Relaxed structures: Sr2Mn2CP2

In Sr2Mn2CP2, every Mn atom was replaced by Ni or Mo. Each began in the structure of Sr2Mn2CP2, and the atoms and the lattice relaxed within its symmetry.

Sr2Mn2CP2 (C2/m), relaxed in PBEsol (Quantum ESPRESSO):
{"group": "C2/m", "cell": {"a": 10.732, "b": 3.839, "c": 7.037, "beta": 123.98}, "sites": [["C", "2a", 0, 0, 0], ["Mn", "4i", 0.188, 0, 0.0685], ["P", "4i", 0.1976, 0, 0.7618], ["Sr", "4i", 0.0601, 0.5, 0.3166]]}

Sr2Ni2CP2 (C2/m), relaxed in PBEsol (Quantum ESPRESSO):
{"group": "C2/m", "cell": {"a": 11.046, "b": 3.912, "c": 6.943, "beta": 126.22}, "sites": [["C", "2a", 0, 0, 0], ["Ni", "4i", 0.1828, 0, 0.0774], ["P", "4i", 0.1939, 0, 0.7584], ["Sr", "4i", 0.0586, 0.5, 0.3157]]}

Sr2Mo2CP2 (C2/m), relaxed in PBEsol (Quantum ESPRESSO):
{"group": "C2/m", "cell": {"a": 11.435, "b": 3.858, "c": 7.237, "beta": 121.59}, "sites": [["C", "2a", 0, 0, 0], ["Mo", "4i", 0.1905, 0, 0.0709], ["P", "4i", 0.1772, 0, 0.7261], ["Sr", "4i", 0.064, 0.5, 0.318]]}

Sr2Mo2CP2 (C2/m), held on the lattice of Sr2Mn2CP2, relaxed in r2SCAN (VASP):
{"group": "C2/m", "cell": {"a": 10.834, "b": 3.859, "c": 7.117, "beta": 123.43}, "sites": [["C", "2a", 0, 0, 0], ["Mo", "4i", 0.1993, 0, 0.0762], ["P", "4i", 0.1642, 0, 0.711], ["Sr", "4i", 0.0698, 0.5, 0.3201]]}

Sr2Mo2CP2 (C2/m), held on the lattice of Sr2Mn2CP2, relaxed in PBEsol (Quantum ESPRESSO):
{"group": "C2/m", "cell": {"a": 10.731, "b": 3.84, "c": 7.037, "beta": 123.99}, "sites": [["C", "2a", 0, 0, 0], ["Mo", "4i", 0.2023, 0, 0.0796], ["P", "4i", 0.1556, 0, 0.7035], ["Sr", "4i", 0.0726, 0.5, 0.3169]]}
